Relaxed structures: RuCuAl2

One point defect at a time was put into RuCuAl2: Ru-on-Cu antisite (next to 8 Al, 3 Cu and 3 Ru); Al-on-Ru antisite (next to 8 Al, 3 Cu and 3 Ru). The perfect cell has 32 atoms. Its lattice was held, and the atoms relaxed.

A neutral Ru-on-Cu antisite (next to 8 Al, 3 Cu and 3 Ru) in RuCuAl2 (Cmmm), 32-atom cell, relaxed in PBEsol (VASP):
32
Lattice="-5.717 0 0 0 0 6.0735 -2.8585 12.0194 -3.0368" pbc="T T T"
Ru -5.717 7.49 -1.518
Cu -2.858 7.532 -1.518
Ru -5.717 10.512 -1.518
Cu -2.858 10.508 -1.518
Al -4.246 0.009 -0.001
Al -1.471 0.009 -0.001
Al -4.234 3.044 -0.006
Al -1.483 3.044 -0.006
Al -7.122 5.978 -0.047
Al -4.312 5.978 -0.047
Al -7.108 8.998 0.01
Al -4.326 8.998 0.01
Cu -5.717 1.495 1.518
Ru -2.858 1.543 1.518
Cu -5.717 4.526 1.518
Ru -2.858 4.6 1.518
Ru -5.717 7.442 1.518
Cu -2.858 7.456 1.518
Ru -5.717 10.5 1.518
Cu -2.858 10.53 1.518
Al -4.246 0.009 3.038
Al -1.471 0.009 3.038
Al -4.234 3.044 3.043
Al -1.483 3.044 3.043
Al -7.108 8.998 3.027
Al -4.326 8.998 3.027
Al -7.122 5.978 3.084
Al -4.312 5.978 3.084
Cu -5.717 1.544 4.555
Ru -2.858 1.502 4.555
Ru -5.717 4.403 4.555
Ru -2.858 4.571 4.555

A neutral Al-on-Ru antisite (next to 8 Al, 3 Cu and 3 Ru) in RuCuAl2 (Cmmm), 32-atom cell, relaxed in PBEsol (VASP):
32
Lattice="-5.717 0 0 0 0 6.0735 -2.8585 12.0194 -3.0368" pbc="T T T"
Ru -5.717 7.45 -1.518
Cu -2.858 7.602 -1.518
Ru -5.717 10.516 -1.518
Cu -2.858 10.558 -1.518
Al -7.144 6.064 0.018
Al -4.29 6.064 0.018
Al -7.11 9.024 -0.006
Al -4.324 9.024 -0.006
Al -7.096 12.016 0.037
Al -4.338 12.016 0.037
Al -4.343 2.942 0.112
Al -1.374 2.942 0.112
Cu -5.717 1.284 1.518
Ru -2.858 1.499 1.518
Ru -2.858 4.538 1.518
Cu -5.717 4.606 1.518
Ru -5.717 7.502 1.518
Cu -2.858 7.545 1.518
Ru -5.717 10.519 1.518
Cu -2.858 10.513 1.518
Al -4.343 2.942 2.925
Al -1.374 2.942 2.925
Al -7.144 6.064 3.019
Al -4.29 6.064 3.019
Al -7.11 9.024 3.043
Al -4.324 9.024 3.043
Al -7.096 12.016 2.999
Al -4.338 12.016 2.999
Cu -5.717 1.528 4.555
Ru -2.858 1.642 4.555
Al -2.858 4.365 4.555
Cu -5.717 4.497 4.555
